Relaxed structures: PtSi

Films of PtSi with (001) faces were cut to different thicknesses. Each has the bulk's composition, and bare surfaces. The in-plane lattice was held at the bulk's, and all atoms relaxed.

The (001) surface of PtSi (Pnma), 5.9 Å film, relaxed in PBEsol (VASP):
8
Lattice="5.5707 0 0 0 3.6101 0 0 0 17.9029" pbc="T T F"
Si 4.166 0.903 6.515
Pt 2.829 2.708 7.542
Pt 5.523 2.708 7.529
Si 1.383 0.903 8.303
Si 4.188 2.708 9.6
Pt 0.048 0.903 10.374
Pt 2.741 0.903 10.361
Si 1.405 2.708 11.388
